LaSr3Pd (I4mm)

This crystal was modelled from BaSr3Pd (I4mm) by replacing Ba by La.

How was it computed?
The geometry is from r2SCAN (our DFT code, 500 eV cutoff) under symmetry constraints. Values from the hybrid HSE06 (our DFT code), PBEsol (our DFT code) and the machine-learned potential PET-MAD-S 1.6 follow a separate relaxation.

Computing times, on virtual CPUs of a shared AMD EPYC server
Method | k-points | One run
r2SCAN (our DFT code) | 8×8×8 | 93 s on 1 CPU
PBEsol (our DFT code) | 8×8×8 | 52 s on 1 CPU
OFR2 (VASP) | 8×8×8 | not given
r2SCAN+SOC (our DFT code) | 8×8×8 | 83 s on 4 CPUs
HSE03 (our DFT code) | 7×7×7 | 2.8 min on 8 CPUs
HSE06 (our DFT code) | 7×7×7 | 51 s on 8 CPUs
PET-MAD-S 1.6 | n/a | 1.2 s on 1 CPU
One run is the wall time to compute the 5-atom cell from scratch, at fixed geometry with those k-points, plus any analysis of its bands, orbitals and charges, which differs between methods.

HSE06 tends to make a metal's bands too wide and its moments too large, so a GGA is often nearer to measurement. The density of states is a broadened average over interpolated bands, and can be 20% or more from the value at the Fermi level itself. A review of the runs doubts the density of states from r2SCAN (our DFT code), r2SCAN+SOC (our DFT code), OFR2 (VASP), HSE03 (our DFT code) and HSE06 (our DFT code), as the average over energy may be far from the value at the Fermi level itself, and can even change the other way.

Where are the atoms?
{"space_group": "I4mm (No. 107)", "abc_angstrom": [6.114, 6.114, 11.881], "angles": [90, 90, 90], "sites": [["Sr", "2a", 0, 0, 0.4914], ["Sr", "4b", 0, 0.5, 0.2467], ["Pd", "2a", 0, 0, 0.2322], ["La", "2a", 0, 0, 0.0059]]}

What does the calculation predict?
Property | r2SCAN | HSE06 | PBEsol | PET-MAD-S 1.6
Formation energy (eV/atom) | −0.208 | −0.243 | −0.155 | −0.182
Volume per atom (Å³) | 44.41 | 44.85 | 41.62 | 43.37
Bulk modulus (GPa) | 17 | 17 | 18 | 19
Density of states at E_F (states/eV per atom) | 0.99 | 0.83 | 1.08 | n/a
Shear modulus (GPa) | 10 | 11 | 11 | 10
Debye temperature from elasticity (K) | 154 | 156 | 156 | 154
Highest phonon at Γ (cm⁻¹) | n/a | 141 | 150 | 146

It has no band gap in r2SCAN. It has none in HSE03 or HSE06 either.

What is known of its stability?
At 0 K, PBEsol finds no imaginary vibration at the zone centre.